Relaxed structures: Ag5PS4Cl2

In Ag5PS4Cl2, a fraction x of the Cl atoms was replaced by I. Every composition used one cell of 24 atoms with 4 of these sites, and the atoms and the lattice relaxed.

Ag10P2S8ICl3 (Cm), relaxed in PBE (VASP):
{"group": "Cm", "cell": {"a": 12.961, "b": 14.997, "c": 6.477, "beta": 119.76}, "sites": [["Ag", "2a", 0.2442, 0, 0.5791], ["Ag", "2a", 0.2671, 0.5, 0.6036], ["Ag", "4b", 0.056, 0.3562, 0.97], ["Ag", "4b", 0.062, 0.1433, 0.9399], ["Ag", "4b", 0.4392, 0.1436, 0.3055], ["Ag", "4b", 0.4432, 0.3617, 0.3278], ["Cl", "2a", 0.0774, 0, 0.7212], ["Cl", "2a", 0.4013, 0, 0.0412], ["Cl", "2a", 0.4294, 0.5, 0.0718], ["I", "2a", 0.0783, 0.5, 0.7154], ["P", "4b", 0.25, 0.2487, 0.5326], ["S", "4b", 0.1012, 0.2486, 0.5749], ["S", "4b", 0.2517, 0.1361, 0.3464], ["S", "4b", 0.2528, 0.3635, 0.3519], ["S", "4b", 0.3951, 0.2531, 0.8786]]}

Ag5PS4ICl (Pm), relaxed in PBE (VASP):
{"group": "Pm", "cell": {"a": 6.518, "b": 7.55, "c": 6.548, "beta": 119.01}, "sites": [["Ag", "1b", 0.43, 0.5, 0.4121], ["Ag", "2c", 0.0731, 0.2181, 0.6923], ["Ag", "2c", 0.647, 0.2096, 0.0291], ["Cl", "1b", 0.2734, 0.5, 0.9453], ["I", "1b", 0.9345, 0.5, 0.2818], ["P", "1a", 0.4694, 0, 0.4693], ["S", "1a", 0.1375, 0, 0.4375], ["S", "1a", 0.4076, 0, 0.1232], ["S", "2c", 0.6568, 0.2255, 0.6471]]}

Ag10P2S8I3Cl (Cm), relaxed in PBE (VASP):
{"group": "Cm", "cell": {"a": 13.155, "b": 15.176, "c": 6.771, "beta": 120.85}, "sites": [["Ag", "2a", 0.2385, 0, 0.5641], ["Ag", "2a", 0.2706, 0.5, 0.5888], ["Ag", "4b", 0.058, 0.3543, 0.9608], ["Ag", "4b", 0.0604, 0.1448, 0.9672], ["Ag", "4b", 0.4343, 0.3552, 0.2921], ["Ag", "4b", 0.4457, 0.1413, 0.3561], ["Cl", "2a", 0.4236, 0.5, 0.0661], ["I", "2a", 0.0603, 0, 0.7029], ["I", "2a", 0.0982, 0.5, 0.7388], ["I", "2a", 0.4142, 0, 0.0537], ["P", "4b", 0.2496, 0.2506, 0.5281], ["S", "4b", 0.1024, 0.2459, 0.5646], ["S", "4b", 0.2519, 0.1372, 0.3534], ["S", "4b", 0.2525, 0.3611, 0.3475], ["S", "4b", 0.3926, 0.2516, 0.8669]]}

Ag5PS4I2 (Amm2), relaxed in PBE (VASP):
{"group": "Amm2", "cell": {"a": 7.585, "b": 11.324, "c": 6.994}, "sites": [["Ag", "2b", 0.5, 0, 0.571], ["Ag", "8f", 0.2095, 0.1889, 0.1493], ["I", "4e", 0.5, 0.1712, 0.8906], ["P", "2a", 0, 0, 0.525], ["S", "4c", 0.2241, 0, 0.3496], ["S", "4d", 0, 0.1438, 0.71]]}
